Relaxed structures: VFe2S4

In VFe2S4, every V atom was replaced by Cr or Ta. Each began in the structure of VFe2S4, and the atoms and the lattice relaxed within its symmetry.

CrFe2S4 (Cm), spin-polarized, relaxed in PBEsol (VASP):
{"group": "Cm", "cell": {"a": 11.147, "b": 3.238, "c": 5.558, "beta": 115.75}, "sites": [["Cr", "2a", 0.2625, 0, 0.3146], ["Fe", "2a", 0.0054, 0, 0.002], ["Fe", "2a", 0.2329, 0.5, 0.6835], ["S", "2a", 0.1039, 0, 0.4471], ["S", "2a", 0.137, 0.5, 0.9779], ["S", "2a", 0.3613, 0, 0.0126], ["S", "2a", 0.3969, 0.5, 0.5623]]}

TaFe2S4 (Cm), held on the lattice of VFe2S4, relaxed in r2SCAN (VASP) (doubtful: the cells may be in different spin or electronic states, so their differences needn't come from the stated change):
{"group": "Cm", "cell": {"a": 11.742, "b": 3.24, "c": 5.645, "beta": 115.28}, "sites": [["Fe", "2a", 0.2692, 0, 0.3183], ["Fe", "2a", 0.4894, 0.5, 0.9948], ["S", "2a", 0.1019, 0, 0.4146], ["S", "2a", 0.1328, 0.5, 0.9917], ["S", "2a", 0.37, 0, 0.0422], ["S", "2a", 0.3986, 0.5, 0.5468], ["Ta", "2a", 0.2381, 0.5, 0.6916]]}

TaFe2S4 (Cm), held on the lattice of VFe2S4, relaxed in PBEsol (VASP):
{"group": "Cm", "cell": {"a": 11.407, "b": 3.193, "c": 5.588, "beta": 115.03}, "sites": [["Fe", "2a", 0.0079, 0, 0.0075], ["Fe", "2a", 0.2299, 0.5, 0.6782], ["S", "2a", 0.0971, 0, 0.4517], ["S", "2a", 0.1311, 0.5, 0.9596], ["S", "2a", 0.3662, 0, 0.0057], ["S", "2a", 0.4048, 0.5, 0.5869], ["Ta", "2a", 0.263, 0, 0.3103]]}
